Relaxed structures: Hf3CN2

One point defect at a time was put into Hf3CN2: N-on-C antisite; O interstitial. The perfect cell has 30 atoms. Its lattice was held, and the atoms relaxed.

Hf3CN2 (I4/mmm), relaxed in r2SCAN:
{"group": "I4/mmm", "cell": {"a": 3.221, "c": 13.759}, "sites": [["C", "2b", 0, 0, 0.5], ["Hf", "2a", 0, 0, 0], ["Hf", "4e", 0, 0, 0.3369], ["N", "4e", 0, 0, 0.1696]]}

Hf3CN2 (I4/mmm), relaxed in r2SCAN+D3(BJ):
{"group": "I4/mmm", "cell": {"a": 3.212, "c": 13.715}, "sites": [["C", "2b", 0, 0, 0.5], ["Hf", "2a", 0, 0, 0], ["Hf", "4e", 0, 0, 0.3368], ["N", "4e", 0, 0, 0.1695]]}

A neutral N-on-C antisite in Hf3CN2 (I4/mmm), 30-atom cell, relaxed in r2SCAN:
{"group": "I4/m", "cell": {"a": 7.203, "c": 13.759}, "sites": [["C", "8h", 0.1012, 0.6988, 0], ["Hf", "2a", 0, 0, 0], ["Hf", "4e", 0, 0, 0.3365], ["Hf", "8h", 0.102, 0.6977, 0.5], ["Hf", "16i", 0.0994, 0.7003, 0.163], ["N", "2b", 0, 0, 0.5], ["N", "4e", 0, 0, 0.1709], ["N", "16i", 0.0991, 0.7015, 0.3309]]}

A neutral N-on-C antisite in Hf3CN2 (I4/mmm), 30-atom cell, relaxed in PBE:
{"group": "I4/m", "cell": {"a": 7.234, "c": 13.812}, "sites": [["C", "8h", 0.101, 0.699, 0], ["Hf", "2a", 0, 0, 0], ["Hf", "4e", 0, 0, 0.3361], ["Hf", "8h", 0.1017, 0.6979, 0.5], ["Hf", "16i", 0.0996, 0.7002, 0.1634], ["N", "2b", 0, 0, 0.5], ["N", "4e", 0, 0, 0.1703], ["N", "16i", 0.0993, 0.7013, 0.3314]]}

A neutral N-on-C antisite in Hf3CN2 (I4/mmm), 30-atom cell, relaxed in r2SCAN+D3(BJ):
{"group": "I4/m", "cell": {"a": 7.182, "c": 13.715}, "sites": [["C", "8h", 0.1012, 0.6988, 0], ["Hf", "2a", 0, 0, 0], ["Hf", "4e", 0, 0, 0.3364], ["Hf", "8h", 0.1019, 0.6978, 0.5], ["Hf", "16i", 0.0994, 0.7003, 0.1631], ["N", "2b", 0, 0, 0.5], ["N", "4e", 0, 0, 0.1709], ["N", "16i", 0.0992, 0.7015, 0.3309]]}

A neutral O interstitial in Hf3CN2 (I4/mmm), 30-atom cell, relaxed in r2SCAN:
31
Lattice="3.2211 6.4423 0 6.4423 -3.2211 0 -1.6106 4.8317 -6.8796" pbc="T T T"
O 1.611 3.221 -5.678
Hf -0.053 3.238 -4.598
Hf 3.274 3.205 -4.598
Hf 6.453 3.23 -4.635
N 4.824 4.812 -4.551
Hf 3.221 6.442 -4.634
Hf 6.432 6.434 -4.635
N 1.618 8.072 -4.551
N 4.832 1.611 -4.544
N 1.6 5.066 -4.383
N 4.842 7.819 -4.383
N 6.448 -0.005 -2.36
N 3.215 3.226 -2.36
N 3.226 -0.01 -2.3
Hf 1.618 1.602 -2.253
Hf 4.832 1.611 -2.251
N 6.438 3.231 -2.3
Hf 1.603 4.841 -2.253
Hf 4.822 4.83 -2.26
Hf 8.063 4.833 -2.26
N 3.221 6.442 -2.323
C 5 -1.612 -0.16
C 4.664 4.834 -0.16
Hf 3.219 0.004 -0.018
Hf 6.445 0.003 -0.012
C 1.636 1.608 -0.015
C 4.832 1.611 -0.023
C 8.028 1.613 -0.015
Hf 3.219 3.218 -0.012
Hf 6.444 3.217 -0.018
Hf 3.221 6.442 -0.009

A neutral O interstitial in Hf3CN2 (I4/mmm), 30-atom cell, relaxed in PBE:
31
Lattice="3.235 6.4701 0 6.4701 -3.235 0 -1.6175 4.8525 -6.9059" pbc="T T T"
O 1.618 3.235 -5.704
N 4.853 1.618 -4.567
Hf 3.291 3.219 -4.609
Hf 6.481 3.245 -4.648
Hf -0.056 3.251 -4.609
N 4.844 4.835 -4.573
Hf 3.235 6.47 -4.649
Hf 6.459 6.46 -4.648
N 1.626 8.105 -4.573
N 1.607 5.084 -4.405
N 4.863 7.856 -4.405
N 6.475 -0.005 -2.363
N 3.23 3.24 -2.363
N 3.238 -0.009 -2.307
Hf 1.624 1.611 -2.264
Hf 4.853 1.618 -2.263
N 6.467 3.244 -2.307
Hf 1.611 4.859 -2.264
Hf 4.843 4.852 -2.271
Hf 8.097 4.853 -2.271
N 3.235 6.47 -2.33
C 5.017 -1.62 -0.154
C 4.688 4.855 -0.154
Hf 3.233 0.009 -0.025
Hf 6.473 0.002 -0.014
C 1.64 1.615 -0.012
C 4.853 1.618 -0.021
C 8.065 1.62 -0.012
Hf 3.232 3.233 -0.014
Hf 6.472 3.226 -0.025
Hf 3.235 6.47 -0.011

A neutral O interstitial in Hf3CN2 (I4/mmm), 30-atom cell, relaxed in r2SCAN+D3(BJ):
31
Lattice="3.2117 6.4234 0 6.4234 -3.2117 0 -1.6059 4.8176 -6.8577" pbc="T T T"
O 1.606 3.212 -5.663
Hf -0.051 3.227 -4.582
Hf 3.263 3.196 -4.582
Hf 6.433 3.22 -4.619
Hf 3.212 6.423 -4.619
Hf 6.414 6.415 -4.619
N 4.818 1.606 -4.53
N 4.81 4.799 -4.537
N 1.613 8.047 -4.537
N 1.596 5.047 -4.371
N 4.828 7.8 -4.371
N 6.429 -0.005 -2.351
N 3.206 3.216 -2.351
N 3.216 -0.01 -2.294
N 6.419 3.221 -2.294
Hf 4.808 4.817 -2.254
Hf 8.039 4.818 -2.254
N 3.212 6.423 -2.316
Hf 1.612 1.598 -2.245
Hf 4.818 1.606 -2.245
Hf 1.599 4.825 -2.245
C 4.984 -1.608 -0.158
C 4.651 4.819 -0.158
Hf 3.21 0.006 -0.019
Hf 6.426 0.003 -0.011
C 1.63 1.604 -0.014
C 4.818 1.606 -0.022
C 8.005 1.608 -0.014
Hf 3.209 3.209 -0.011
Hf 6.425 3.206 -0.019
Hf 3.212 6.423 -0.008
